Relaxed structures from a DFT study of interstitial B in BeO (P63mc)

They can include metastable forms and reference structures, such as a clean host or a free molecule. Learned potentials proposed many of the starting structures, and made any amorphous part.

A periodic cell (BBe52O52, charge +2, atomic moments summing to 0.7 μB), relaxed in r2SCAN:
105
Lattice="6.7271 6.991 0 -2.6908 9.3213 0 4.0363 2.3303 8.741" pbc="T T T"
Be 0.02 6.207 0.016
Be 2.705 6.212 0.03
Be 5.407 6.173 0.002
Be -1.327 8.515 0.005
Be 1.341 8.547 0.033
Be 4.027 8.561 0.003
Be 2.699 10.876 0.027
Be 5.387 10.885 0.004
Be 1.37 13.185 0.028
Be 4.057 13.185 0.024
O 5.371 6.144 1.634
O 3.98 8.549 1.636
O 1.364 3.877 1.666
O 4.048 3.86 1.668
O 0.015 6.202 1.676
O 2.693 6.2 1.677
O -1.346 8.535 1.677
O 1.323 8.542 1.678
O 6.707 8.515 1.749
O 0.009 10.873 1.669
O 2.692 10.866 1.679
O 5.395 10.86 1.677
O 4.055 13.182 1.677
Be 5.14 7.615 2.062
Be -1.257 10.051 2.053
Be 6.749 10.172 2.052
Be 2.727 3.107 2.194
Be 1.354 5.438 2.214
Be 4.022 5.387 2.205
Be 0.003 7.748 2.215
Be 2.641 7.759 2.202
Be 1.36 10.088 2.214
Be 4.02 10.097 2.201
Be 2.707 12.412 2.208
Be 5.394 12.425 2.209
Be 4.038 14.718 2.198
Be 6.497 8.399 3.317
O 5.248 7.682 3.714
O 2.769 3.134 3.838
O 2.657 7.756 3.848
O 1.351 5.404 3.869
O 4.037 5.413 3.856
O -0.022 7.772 3.866
O 7.916 7.819 3.895
O 6.709 9.92 3.894
O 1.328 10.103 3.87
O 4.044 10.077 3.851
O 2.723 12.414 3.864
O 5.408 12.386 3.862
O 4.036 14.746 3.852
Be 4.101 3.891 4.399
Be 2.7 6.213 4.395
Be 5.368 6.174 4.377
Be 1.334 8.539 4.404
Be 3.991 8.53 4.377
Be 2.705 10.865 4.397
Be 5.33 10.868 4.433
Be 4.056 13.181 4.396
Be 6.736 13.188 4.407
Be 5.359 15.466 4.431
Be 1.501 3.918 4.465
Be 0.113 10.967 4.464
B 7.45 8.949 4.821
O 2.72 6.22 6.045
O 5.404 6.227 6.022
O 1.368 8.535 6.046
O 4.074 8.54 6.017
O 6.834 8.592 6.046
O 2.724 10.869 6.046
O 5.411 10.873 6.05
O 4.057 13.208 6.045
O 6.749 13.209 6.047
O 5.402 15.54 6.047
O 4.069 3.881 6.058
O 8.113 10.917 6.094
O 6.797 17.857 6.094
Be 5.382 7.757 6.55
Be 2.734 3.116 6.618
Be 4.057 5.44 6.573
Be 2.717 7.768 6.572
Be 1.409 10.07 6.598
Be 4.06 10.089 6.582
Be 2.724 12.419 6.582
Be 5.401 12.444 6.582
Be 8.1 12.473 6.6
Be 6.757 14.749 6.588
Be 4.05 14.757 6.578
Be 8.176 7.712 6.657
Be 6.744 10.197 6.657
O 4.057 5.428 8.248
O 6.746 5.434 8.221
O 2.717 7.762 8.222
O 5.413 7.771 8.196
O 8.088 7.754 8.24
O 4.053 10.088 8.226
O 6.731 10.101 8.239
O 5.395 12.424 8.228
O 8.087 12.44 8.238
O 6.744 14.752 8.23
O 8.103 17.069 8.234
O 9.433 10.09 8.259
O 2.699 12.422 8.258
Be 4.041 3.875 8.702
Be 5.419 6.224 8.731
Be 4.066 13.209 8.737

A periodic cell (BBe52O52, charge +1), relaxed in r2SCAN:
105
Lattice="6.7271 6.991 0 -2.6908 9.3213 0 4.0363 2.3303 8.741" pbc="T T T"
Be -0.027 1.549 0.006
Be 1.313 3.889 0
Be 2.667 6.226 0.008
Be 5.348 10.863 0.006
O 1.327 3.88 1.649
O 4.019 3.894 1.646
O -0.029 6.221 1.65
O 2.67 6.221 1.649
O 4.019 8.542 1.643
O -1.304 8.569 1.559
O 1.35 8.552 1.632
O -0.014 10.886 1.635
O 2.667 10.876 1.636
O 5.367 10.853 1.647
O 4.022 13.145 1.559
O 5.394 6.192 1.671
O 6.713 8.524 1.656
Be 4.108 14.709 1.8
Be -1.348 10.102 2.149
Be 2.666 12.423 2.144
Be 2.674 3.111 2.178
Be 1.32 5.432 2.175
Be 3.993 5.44 2.195
Be 0.032 7.773 2.158
Be 2.681 7.772 2.179
Be 5.355 7.784 2.193
Be 1.329 10.103 2.167
Be 4.012 10.099 2.17
Be 6.716 10.081 2.18
Be 5.381 12.387 2.16
O 4.582 14.435 3.507
O 2.672 3.105 3.831
O 1.297 5.418 3.826
O 8.065 7.736 3.822
O 0.117 7.77 3.834
O 2.688 7.784 3.84
O 5.285 7.878 3.849
O 1.326 10.111 3.829
O 3.995 10.136 3.828
O 6.733 10.055 3.833
O 5.418 12.308 3.83
O 2.682 12.454 3.817
O 3.873 5.457 3.85
B 3.599 14.99 3.97
Be 1.324 3.871 4.367
Be 3.988 3.911 4.375
Be 2.57 6.225 4.375
Be 6.697 8.53 4.382
Be 1.393 8.563 4.375
Be 3.972 8.627 4.374
Be 5.401 10.802 4.369
Be -0.007 10.901 4.361
Be 2.648 10.88 4.36
Be 4.087 12.912 4.408
Be 6.726 13.176 4.362
Be 5.651 15.608 4.41
Be 4.962 6.443 4.574
O 3.999 3.903 6.018
O 2.629 6.221 6.025
O 6.693 8.536 6.028
O 9.391 8.541 6.013
O 1.323 8.557 6.026
O 3.994 8.573 6.022
O 2.66 10.898 6.011
O 5.361 10.87 6.015
O 8.047 10.874 6.019
O 4.012 13.213 5.98
O 6.693 13.203 6.005
O 5.355 15.534 5.984
O 5.253 6.275 6.151
Be 2.659 3.107 6.55
Be 1.322 10.107 6.55
Be 4.012 10.114 6.549
Be 2.645 12.451 6.545
Be 3.953 5.438 6.617
Be 2.667 7.771 6.559
Be 5.332 7.819 6.62
Be 8.039 7.78 6.555
Be 6.708 10.097 6.557
Be 5.37 12.423 6.56
Be 8.03 12.423 6.56
Be 6.707 14.743 6.551
Be 3.972 14.785 6.553
O 3.991 5.426 8.238
O 6.703 5.448 8.192
O 2.676 7.755 8.193
O 5.356 7.79 8.241
O 8.05 7.773 8.199
O 4.028 10.103 8.183
O 6.713 10.101 8.2
O 9.397 10.092 8.201
O 5.355 12.432 8.193
O 8.039 12.425 8.203
O 2.67 12.45 8.176
O 6.688 14.754 8.177
O 8.057 17.094 8.215
Be 4.008 8.554 8.74
Be 9.381 8.552 8.713
Be 2.716 10.907 8.672
Be 5.372 10.879 8.726
Be 8.052 10.875 8.737
Be 4.015 13.218 8.725
Be 6.699 13.203 8.728
Be 5.353 15.543 8.732
Be 8.049 15.49 8.672

A periodic cell (BBe52O52, atomic moments summing to 0.8 μB), relaxed in r2SCAN:
105
Lattice="6.7271 6.991 0 -2.6908 9.3213 0 4.0363 2.3303 8.741" pbc="T T T"
Be 0.021 1.536 0.021
Be 1.318 3.839 0.015
Be 0.014 6.233 0.015
Be 5.362 6.195 0.011
Be -1.391 8.531 0.016
Be -0.037 10.919 0.018
Be 2.701 10.851 0.029
Be 5.427 10.94 0.016
Be 1.374 13.131 0.017
Be 4.036 13.198 0.013
Be 1.101 8.739 0.208
Be 4.28 8.75 0.187
O 2.69 6.229 1.604
O 1.346 3.886 1.669
O 4.035 3.869 1.669
O 0.002 6.228 1.67
O 5.371 6.204 1.659
O -1.371 8.533 1.667
O 6.742 8.539 1.675
O -0.006 10.89 1.669
O 2.692 10.865 1.688
O 5.399 10.896 1.675
O 4.033 13.197 1.668
O 1.238 8.602 1.818
O 4.127 8.6 1.792
Be 2.688 3.108 2.204
Be 4.034 5.433 2.189
Be 1.34 5.451 2.19
Be 5.404 7.744 2.226
Be 2.683 7.819 2.175
Be -1.33 10.083 2.189
Be 6.731 10.099 2.202
Be 2.691 12.422 2.209
Be 5.388 12.44 2.203
Be 4.02 14.747 2.199
Be -0.044 7.76 2.261
Be 1.331 10.138 2.27
Be 4.051 10.136 2.256
O 2.691 3.094 3.845
O 1.348 5.437 3.834
O 4.022 5.42 3.836
O 5.371 7.721 3.833
O 8.104 7.729 3.812
O 2.689 7.765 3.848
O 6.728 10.079 3.848
O 5.383 12.424 3.85
O 4.029 14.742 3.847
O -0.015 7.74 3.889
O 1.347 10.114 3.899
O 4.034 10.11 3.881
O 2.688 12.422 3.859
Be 6.734 8.461 4.283
Be 1.365 3.887 4.354
Be 4.029 3.871 4.388
Be 2.692 6.215 4.377
Be 5.371 6.183 4.38
Be 1.342 8.536 4.391
Be 4.04 8.535 4.376
Be -0.007 10.867 4.398
Be 2.691 10.877 4.42
Be 5.371 10.88 4.375
Be 4.033 13.194 4.388
Be 6.728 13.187 4.401
Be 5.377 15.508 4.393
O 6.729 8.374 5.842
O 4.024 3.861 6.039
O 2.699 6.209 6.026
O 5.366 6.161 6.023
O 1.347 8.53 6.043
O 4.048 8.537 6.035
O 9.4 8.53 6.047
O 5.389 10.857 6.011
O 8.08 10.864 5.992
O 4.029 13.181 6.031
O 6.733 13.172 6.048
O 5.388 15.48 6.032
O 2.691 10.864 6.059
Be 6.738 9.953 6.248
Be 5.379 7.715 6.526
Be 8.071 7.707 6.54
Be 2.671 3.094 6.588
Be 4.028 5.412 6.568
Be 2.7 7.766 6.569
Be 1.338 10.085 6.575
Be 4.052 10.092 6.589
Be 2.684 12.415 6.576
Be 5.377 12.412 6.577
Be 8.087 12.418 6.568
Be 4.03 14.73 6.565
Be 6.736 14.726 6.577
O 6.781 9.498 7.722
O 4.029 5.412 8.228
O 6.707 5.438 8.219
O 8.12 7.635 8.214
O 5.332 7.668 8.209
O 2.711 7.802 8.221
O 4.002 10.123 8.248
O 9.443 10.105 8.25
O 2.687 12.423 8.231
O 5.315 12.523 8.224
O 8.154 12.526 8.22
O 6.748 14.724 8.228
O 8.055 17.08 8.222
B 6.717 10.486 8.528
Be 6.731 8.268 8.711

A periodic cell (BBe52O52, charge -1), relaxed in r2SCAN:
105
Lattice="6.7271 6.991 0 -2.6908 9.3213 0 4.0363 2.3303 8.741" pbc="T T T"
Be 1.24 12.999 0.148
Be 2.424 6.285 0.157
O 3.507 5.173 0.304
O 1.348 3.932 1.638
O -0.061 6.241 1.629
O 5.424 6.272 1.638
O -1.347 8.568 1.63
O 1.32 8.608 1.627
O 4.027 8.565 1.632
O 6.732 8.593 1.628
O -0.029 10.876 1.625
O 2.715 10.861 1.63
O 5.375 10.902 1.624
O 4.011 13.219 1.633
O 2.487 6.383 1.799
O 1.364 13.002 1.786
Be 3.973 5.437 1.919
Be 2.66 3.095 2.215
Be 1.274 5.481 2.234
Be -0.008 7.795 2.157
Be 5.37 7.788 2.158
Be 2.65 7.86 2.231
Be -1.362 10.113 2.153
Be 1.337 10.134 2.154
Be 4.047 10.104 2.162
Be 6.726 10.142 2.154
Be 2.716 12.391 2.224
Be 5.351 12.456 2.164
Be 4.013 14.777 2.158
O 2.651 3.138 3.826
O 4.011 5.461 3.782
O 0.004 7.785 3.793
O 5.353 7.794 3.791
O 8.056 7.787 3.787
O 1.35 10.125 3.788
O 4.041 10.122 3.817
O 6.712 10.139 3.791
O 5.37 12.455 3.82
O 4.014 14.764 3.79
O 1.304 5.453 3.864
O 2.675 7.832 3.863
O 2.708 12.431 3.852
Be 4.026 3.924 4.319
Be 2.688 6.237 4.326
Be 5.347 6.228 4.306
Be 6.689 8.58 4.289
Be 0.01 10.911 4.307
Be 5.363 15.532 4.288
Be 1.324 3.902 4.373
Be 1.324 8.585 4.364
Be 4.027 8.575 4.364
Be 2.69 10.892 4.363
Be 5.377 10.902 4.354
Be 4.028 13.227 4.36
Be 6.71 13.236 4.37
O 2.75 1.615 5.876
O 6.654 8.599 5.883
O 5.36 15.494 5.88
O 4.048 3.93 5.981
O 2.679 6.242 5.998
O 5.376 6.248 5.98
O 1.31 8.578 6.008
O 4.009 8.578 6.002
O 2.703 10.899 5.995
O 5.382 10.902 6.005
O 8.059 10.889 6.017
O 4.036 13.219 5.997
O 6.718 13.234 6.014
Be 8.023 7.77 6.31
Be 2.705 3.124 6.524
Be 4.037 5.477 6.522
Be 2.66 7.798 6.529
Be 5.374 7.804 6.517
Be 1.328 10.142 6.535
Be 4.035 10.125 6.539
Be 6.728 10.085 6.534
Be 8.067 12.449 6.535
Be 2.686 12.455 6.518
Be 5.379 12.452 6.536
Be 4.034 14.788 6.514
Be 6.679 14.808 6.533
B 8.312 7.945 7.988
O 6.682 5.38 8.167
O 4.052 5.513 8.181
O 2.637 7.791 8.179
O 5.273 7.819 8.169
O 1.5 10.13 8.178
O 4.075 10.131 8.192
O 6.731 10.086 8.206
O 9.512 10.268 8.173
O 2.699 12.447 8.179
O 5.389 12.448 8.189
O 8.064 12.454 8.184
O 6.672 14.8 8.203
Be 4.08 3.982 8.715
Be 5.397 6.275 8.718
Be 3.96 8.571 8.711
Be 9.651 8.715 8.711
Be 2.751 10.905 8.722
Be 5.397 10.911 8.727
Be 8.102 10.876 8.718
Be 4.014 13.191 8.712
Be 6.738 13.22 8.724
Be 9.41 13.237 8.71
Be 8.035 15.593 8.721

A periodic cell (BBe52O52, charge +1), relaxed in r2SCAN:
105
Lattice="6.7271 6.991 0 -2.6908 9.3213 0 4.0363 2.3303 8.741" pbc="T T T"
O 3.995 5.452 0.058
Be 2.461 6.356 0.178
Be 5.576 6.36 0.17
Be 1.331 12.99 0.171
O 1.337 3.924 1.633
O -0.026 6.231 1.63
O -1.357 8.564 1.639
O 1.336 8.571 1.622
O 4.018 8.564 1.638
O 6.713 8.577 1.638
O -0.022 10.895 1.641
O 2.689 10.894 1.628
O 5.364 10.903 1.627
O 4.013 13.226 1.64
O 4.027 3.837 1.743
O 5.422 6.272 1.732
O 2.61 6.277 1.753
Be 1.346 10.116 2.146
Be 6.711 10.145 2.148
Be 2.651 3.126 2.2
Be 1.295 5.458 2.229
Be 4.018 5.462 2.218
Be 0.001 7.783 2.15
Be 2.668 7.825 2.228
Be 5.36 7.82 2.204
Be -1.363 10.118 2.158
Be 4.029 10.121 2.171
Be 2.699 12.423 2.224
Be 5.361 12.45 2.173
Be 4.039 14.761 2.204
O 2.666 3.154 3.808
O 4.022 5.466 3.844
O 0.008 7.776 3.782
O 5.342 7.8 3.815
O 8.06 7.791 3.841
O 1.36 10.111 3.776
O 4.031 10.122 3.82
O 6.709 10.152 3.781
O 5.365 12.457 3.823
O 4.012 14.757 3.814
O 1.318 5.455 3.853
O 2.674 7.806 3.853
O 2.684 12.438 3.851
Be 0.064 10.937 4.25
Be 6.648 8.618 4.259
Be 5.374 15.479 4.26
Be 1.325 3.909 4.362
Be 4.026 3.913 4.363
Be 2.67 6.242 4.371
Be 5.369 6.243 4.355
Be 1.329 8.571 4.352
Be 4.011 8.579 4.373
Be 2.691 10.889 4.361
Be 5.365 10.909 4.352
Be 4.022 13.215 4.373
Be 6.711 13.224 4.364
O 0.094 10.958 5.84
Be 8.075 7.801 5.91
O 6.629 8.622 5.858
O 5.37 15.462 5.86
O 4.034 3.925 6.013
O 2.675 6.242 6.016
O 5.383 6.25 6.012
O 1.312 8.578 6.008
O 4.007 8.571 6.019
O 2.69 10.895 6.011
O 5.366 10.909 6.008
O 8.059 10.881 6.015
O 4.02 13.221 6.018
O 6.719 13.218 6.013
Be 2.697 3.133 6.505
Be 4.028 5.474 6.538
Be 2.662 7.795 6.537
Be 5.362 7.808 6.511
Be 1.339 10.135 6.507
Be 4.024 10.124 6.539
Be 6.701 10.12 6.512
Be 8.063 12.442 6.538
Be 2.679 12.451 6.538
Be 5.369 12.452 6.541
Be 4.032 14.774 6.513
Be 6.704 14.77 6.511
B 8.076 7.809 7.576
O 4.03 5.476 8.193
O 6.732 5.465 8.205
O 2.656 7.796 8.19
O 5.376 7.811 8.201
O 4.021 10.119 8.195
O 6.705 10.098 8.201
O 9.412 10.102 8.201
O 8.063 12.436 8.191
O 2.673 12.451 8.199
O 5.367 12.454 8.198
O 6.688 14.785 8.199
O 8.04 17.127 8.203
Be 4.039 3.94 8.724
Be 5.367 6.247 8.733
Be 3.985 8.565 8.724
Be 2.701 10.9 8.726
Be 5.354 10.917 8.722
Be 8.056 10.895 8.735
Be 4.009 13.207 8.727
Be 6.731 13.201 8.724
Be 9.399 13.232 8.724
Be 8.049 15.554 8.738

A periodic cell (BBe52O52, atomic moments summing to 0.8 μB), relaxed in r2SCAN:
105
Lattice="6.7271 6.991 0 -2.6908 9.3213 0 4.0363 2.3303 8.741" pbc="T T T"
Be -0.022 1.549 0.007
Be -0.03 6.219 0.005
Be 2.668 6.229 0.025
O 4.015 13.05 1.45
O 1.324 3.883 1.649
O 4.025 3.889 1.641
O 5.369 6.208 1.62
O -1.357 8.549 1.594
O 1.313 8.536 1.646
O 4.008 8.532 1.638
O 2.654 10.836 1.63
O 5.366 10.832 1.638
O -0.014 10.884 1.631
O -0.041 6.212 1.655
O 2.67 6.217 1.663
O 6.711 8.524 1.654
Be 4.029 14.629 1.855
Be 2.666 12.39 2.13
Be 5.358 12.379 2.149
Be 2.677 3.119 2.176
Be 1.317 5.437 2.181
Be 4.03 5.444 2.196
Be -0.041 7.769 2.193
Be 2.662 7.767 2.183
Be 5.356 7.764 2.186
Be -1.352 10.102 2.172
Be 1.315 10.087 2.175
Be 4.009 10.082 2.171
Be 6.714 10.078 2.184
O 4.116 14.172 3.329
O 2.69 3.154 3.828
O 1.304 5.442 3.827
O 2.665 7.776 3.837
O 5.292 7.875 3.832
O 8.133 7.877 3.825
O 1.317 10.087 3.835
O 3.994 10.111 3.825
O 6.727 10.074 3.835
O 5.412 12.302 3.823
O 2.624 12.351 3.813
O 3.975 5.475 3.854
O 0.004 7.791 3.855
B 3.998 15.16 4.131
Be 4.025 12.943 4.317
Be 1.323 3.889 4.36
Be 4.028 3.917 4.362
Be 2.62 6.214 4.364
Be 1.347 8.541 4.37
Be 6.715 8.533 4.376
Be 3.977 8.602 4.367
Be 2.643 10.847 4.361
Be 5.389 10.81 4.365
Be 0.023 10.953 4.363
Be 6.686 13.2 4.358
Be 5.605 15.757 4.532
Be 5.113 6.417 4.554
O 4.016 3.909 6.016
O 2.643 6.215 6.014
O 6.706 8.547 6.034
O 1.338 8.554 6.024
O 4.007 8.573 6.018
O 9.411 8.578 6.022
O 2.669 10.891 6.015
O 5.36 10.871 6.017
O 8.048 10.879 6.015
O 4.014 13.232 5.95
O 6.694 13.207 6.007
O 5.447 15.601 6.135
O 5.251 6.285 6.165
Be 2.683 7.766 6.536
Be 1.327 10.113 6.549
Be 5.357 12.435 6.537
Be 8.034 12.43 6.546
Be 2.664 12.456 6.536
Be 4.003 14.822 6.523
Be 2.675 3.131 6.551
Be 3.97 5.442 6.608
Be 5.345 7.82 6.616
Be 8.064 7.817 6.603
Be 4.012 10.113 6.551
Be 6.707 10.104 6.558
Be 6.726 14.747 6.571
O 3.999 5.423 8.236
O 6.703 5.447 8.194
O 2.7 7.743 8.159
O 5.361 7.796 8.245
O 8.049 7.792 8.228
O 4.013 10.097 8.191
O 6.703 10.104 8.208
O 9.397 10.106 8.199
O 2.671 12.442 8.18
O 5.346 12.425 8.184
O 8.043 12.424 8.194
O 6.693 14.725 8.178
O 8.053 17.083 8.195
Be 8.056 15.465 8.631
Be 5.355 6.219 8.738
Be 9.387 8.56 8.723
Be 2.69 10.893 8.7
Be 5.352 10.875 8.735
Be 8.047 10.877 8.736
Be 4.015 13.219 8.724
Be 6.695 13.187 8.728
Be 9.391 13.191 8.74
Be 5.363 15.539 8.724

A periodic cell (BBe52O52, charge +2, atomic moments summing to 0.8 μB), relaxed in r2SCAN:
105
Lattice="6.7271 6.991 0 -2.6908 9.3213 0 4.0363 2.3303 8.741" pbc="T T T"
Be 0.015 1.503 0.012
Be 1.366 3.858 0.018
Be -0.003 6.217 0.022
Be 2.718 6.234 0.009
Be 0.015 10.844 0.001
Be 5.373 10.864 0.018
O 4.04 3.86 1.614
O -0.019 6.213 1.649
O 2.694 6.218 1.631
O 5.375 6.207 1.557
O -1.359 8.529 1.627
O 1.335 8.531 1.622
O 4.031 8.55 1.592
O 6.736 8.526 1.628
O -0.002 10.851 1.643
O 2.688 10.865 1.618
O 5.374 10.879 1.646
O 4.027 13.209 1.634
O 1.347 3.872 1.653
Be 4.03 5.407 2.018
Be 5.382 7.772 2.018
Be 1.327 5.425 2.137
Be 2.68 7.775 2.116
Be 4.03 10.107 2.132
Be 4.019 14.76 2.081
Be 2.693 3.087 2.158
Be -0.014 7.764 2.167
Be -1.341 10.083 2.164
Be 1.343 10.086 2.157
Be 6.725 10.089 2.16
Be 2.688 12.411 2.151
Be 5.367 12.431 2.176
O 4.076 5.444 3.678
O 5.376 7.711 3.677
O 2.7 3.111 3.818
O 1.329 5.426 3.8
O -0.046 7.769 3.822
O 2.686 7.758 3.79
O 8.069 7.763 3.82
O 1.35 10.082 3.813
O 4.04 10.095 3.795
O 6.715 10.079 3.818
O 2.684 12.416 3.813
O 5.348 12.454 3.827
O 3.855 14.85 3.825
B 5.281 6.259 4.042
Be 2.628 6.195 4.21
Be 4.011 8.591 4.217
Be 4.048 3.835 4.344
Be 1.343 3.867 4.338
Be 1.315 8.542 4.337
Be 6.761 8.545 4.341
Be 0.011 10.866 4.341
Be 2.685 10.861 4.34
Be 5.382 10.883 4.342
Be 6.701 13.207 4.346
Be 3.991 13.192 4.374
Be 5.356 15.562 4.371
Be 4.278 6.837 5.565
O 2.839 6.218 5.946
O 4.098 8.398 5.945
O 4.057 3.852 6.002
O 1.351 8.524 5.992
O 6.746 8.533 6
O 9.429 8.524 5.993
O 2.717 10.831 5.991
O 5.386 10.855 5.992
O 8.094 10.874 5.99
O 4.038 13.204 6.006
O 6.753 13.193 5.993
O 5.364 15.512 6.003
O 5.37 6.21 6.399
Be 2.693 3.072 6.528
Be 8.099 7.744 6.534
Be 1.353 10.086 6.528
Be 4.06 10.109 6.536
Be 6.746 10.106 6.527
Be 2.719 12.385 6.543
Be 5.392 12.417 6.537
Be 8.061 12.399 6.528
Be 6.721 14.742 6.536
Be 2.618 7.8 6.601
Be 4.066 14.722 6.614
Be 4.074 5.238 6.748
Be 5.558 7.82 6.748
O 6.757 5.398 8.244
O 2.7 7.755 8.188
O 8.069 7.75 8.176
O 4.043 10.068 8.161
O 6.738 10.094 8.17
O 9.425 10.083 8.173
O 2.702 12.402 8.184
O 5.392 12.406 8.178
O 8.092 12.431 8.153
O 6.738 14.745 8.175
O 8.085 17.067 8.168
O 4.012 5.387 8.29
O 5.402 7.799 8.292
Be 9.425 8.522 8.66
Be 2.698 10.854 8.709
Be 5.386 10.863 8.713
Be 8.076 10.878 8.683
Be 6.728 13.195 8.709
Be 5.395 15.506 8.719
Be 8.064 15.525 8.724

A periodic cell (BBe112O112, charge +3), relaxed in r2SCAN:
225
Lattice="-1.3454 11.6517 -4.3705 -9.4179 6.991 4.3705 9.4179 -2.3303 8.741" pbc="T T T"
O -1.295 8.698 -2.667
O -0.109 10.744 -2.692
O -2.58 10.81 -2.661
O -4.016 13.184 -2.717
Be -2.68 12.477 -2.154
B -1.416 10.133 -2.095
Be 0.031 7.643 -2.05
O -1.36 10.109 -0.638
O -6.676 14.731 -0.567
O -0.004 3.113 -0.536
O -1.348 5.436 -0.53
O -2.687 7.769 -0.546
O 0.004 7.76 -0.498
O -4.038 10.094 -0.532
O 1.352 10.098 -0.504
O -5.377 12.422 -0.536
O -2.691 12.431 -0.531
Be -7.942 15.47 -0.179
Be -0.017 1.586 -0.006
Be -1.35 3.88 0.003
Be -2.694 6.197 0.01
Be -0.001 6.176 0.038
Be -4.049 8.539 0.013
Be -1.358 8.497 0.023
Be 1.363 8.534 0.047
Be -5.396 10.875 0.005
Be -2.747 10.907 0.02
Be 0.034 10.908 0.022
Be -6.712 13.174 -0.003
Be -4.044 13.216 0.005
Be -9.413 16.275 0.942
O -4.023 3.881 1.642
O 2.685 6.217 1.647
O -4.04 8.541 1.649
O -6.721 8.554 1.639
O -1.35 8.553 1.633
O -8.074 10.881 1.649
O -5.382 10.878 1.648
O -2.689 10.872 1.634
O -0.009 10.872 1.634
O -6.736 13.217 1.648
O -4.038 13.207 1.649
O -5.396 15.54 1.647
O -8.15 15.577 1.62
O 0.006 1.546 1.65
O -1.341 3.883 1.652
O 1.345 3.882 1.651
O -5.388 6.209 1.656
O -2.696 6.217 1.651
O -0.004 6.212 1.661
O 1.348 8.543 1.661
O 4.037 8.543 1.652
O 2.695 10.875 1.66
O -9.429 13.214 1.664
O -1.345 13.207 1.653
Be 1.34 0.865 2.212
Be -2.678 3.108 2.182
Be 0.002 3.13 2.193
Be 2.69 3.12 2.189
Be -4.032 5.435 2.182
Be -1.35 5.438 2.195
Be 1.346 5.438 2.195
Be 4.02 5.434 2.179
Be -5.383 7.771 2.18
Be -2.698 7.766 2.191
Be 0.001 7.765 2.197
Be 2.695 7.764 2.197
Be -6.724 10.106 2.182
Be -4.043 10.094 2.186
Be -1.349 10.098 2.19
Be 1.35 10.097 2.193
Be 4.041 10.097 2.19
Be -8.062 12.408 2.196
Be -5.374 12.422 2.187
Be -2.692 12.433 2.184
Be -0.001 12.434 2.184
Be -6.665 14.724 2.201
Be -4.026 14.759 2.184
Be -7.955 17.119 2.31
O 1.345 0.77 3.825
O 4.037 0.776 3.841
O -2.683 3.108 3.834
O 0.003 3.105 3.838
O 2.69 3.104 3.835
O 5.379 3.104 3.835
O -4.053 5.437 3.84
O -1.352 5.438 3.838
O 1.343 5.438 3.838
O 4.026 5.439 3.833
O -8.075 7.821 3.805
O -5.392 7.759 3.837
O -2.694 7.77 3.833
O -0.002 7.77 3.834
O 2.696 7.77 3.841
O 5.4 7.766 3.848
O -6.724 10.104 3.834
O -4.038 10.096 3.828
O -1.345 10.098 3.827
O 1.342 10.1 3.833
O 4.042 10.093 3.838
O -8.077 12.428 3.837
O -5.387 12.432 3.83
O -2.693 12.427 3.833
O -0.002 12.428 3.839
O -6.738 14.765 3.821
O -4.043 14.763 3.83
O -6.78 5.419 3.877
Be -8.091 6.333 4.08
Be 6.715 8.549 4.344
Be -1.352 13.201 4.34
Be 4.069 -0.759 4.405
Be -0.003 1.57 4.386
Be 2.705 1.565 4.38
Be 5.388 1.555 4.373
Be -3.998 3.89 4.367
Be -1.338 3.89 4.373
Be 1.347 3.89 4.373
Be 4.031 3.883 4.368
Be -5.358 6.236 4.386
Be -2.685 6.221 4.371
Be -0.003 6.216 4.371
Be 2.68 6.215 4.372
Be 5.34 6.212 4.364
Be -4.032 8.549 4.368
Be -1.344 8.543 4.371
Be 1.344 8.544 4.37
Be 4.031 8.547 4.371
Be -6.708 8.573 4.365
Be -8.07 10.874 4.373
Be -5.379 10.88 4.367
Be -2.694 10.865 4.356
Be -0.001 10.867 4.36
Be 2.693 10.867 4.361
Be 5.376 10.874 4.369
Be -6.729 13.197 4.377
Be -4.046 13.209 4.355
Be -5.376 15.541 4.376
O 6.73 -0.778 6.025
O 2.69 1.551 6.023
O 5.383 1.557 6.023
O -1.348 3.886 6.022
O 1.345 3.886 6.024
O 4.036 3.883 6.021
O 6.737 3.907 6.016
O -5.396 6.217 6.034
O -2.697 6.217 6.02
O -0.001 6.221 6.019
O 2.692 6.217 6.023
O 5.39 6.212 6.019
O -6.74 8.523 6.017
O -4.042 8.541 6.019
O 4.065 8.536 6.024
O -1.347 8.551 6.019
O 1.349 8.551 6.021
O -5.386 10.871 6.019
O -2.697 10.862 6.006
O 0.001 10.882 6.027
O 2.702 10.862 6.014
O -4.051 13.208 6.008
O -1.353 13.199 6.041
O 1.353 13.201 6.032
O -2.695 15.537 6.017
Be -1.36 14.775 6.447
Be -1.341 5.445 6.549
Be 1.339 5.444 6.549
Be -1.349 10.092 6.548
Be 1.351 10.093 6.55
Be -2.749 12.394 6.486
Be 0.011 12.417 6.472
Be 2.734 12.403 6.504
Be -4.046 14.757 6.543
Be 4.04 0.778 6.559
Be 6.725 0.775 6.555
Be 0 3.115 6.552
Be 2.687 3.108 6.551
Be 5.371 3.1 6.555
Be 8.055 3.088 6.569
Be -4.01 5.442 6.567
Be 4.014 5.427 6.554
Be 6.655 5.402 6.578
Be 5.343 7.732 6.586
Be -5.37 7.789 6.57
Be -2.687 7.771 6.556
Be -0.001 7.772 6.551
Be 2.685 7.767 6.552
Be -4.045 10.091 6.551
Be 4.046 10.088 6.555
O 8.083 -1.572 8.22
O 4.037 0.776 8.209
O 6.731 0.768 8.207
O -0.001 3.107 8.215
O 2.691 3.107 8.211
O 5.384 3.109 8.204
O -4.036 5.441 8.21
O -1.347 5.44 8.201
O 1.346 5.441 8.206
O 4.039 5.437 8.202
O -2.689 7.771 8.207
O -0.001 7.776 8.203
O 2.689 7.775 8.201
O -1.343 10.117 8.209
O 1.339 10.117 8.211
O -2.745 12.404 8.167
O -1.327 14.75 8.191
O -0.009 12.494 8.253
Be -1.457 13.166 8.369
Be 2.697 1.551 8.714
Be 5.389 1.551 8.73
Be -1.355 3.894 8.72
Be 1.347 3.895 8.71
Be 4.039 3.885 8.73
Be -2.682 6.22 8.742
Be -0.006 6.223 8.723
Be 2.691 6.222 8.727
Be -1.346 8.541 8.736
Be 1.34 8.541 8.736
Be -2.706 10.847 8.735
Be -0.006 10.845 8.757
O 1.347 3.893 10.402
O -0.008 6.224 10.382
O -1.35 8.552 10.39
Be 2.7 3.107 10.852
Be -1.349 5.447 10.914
Be 1.344 5.494 10.863
Be -0.006 7.778 10.92
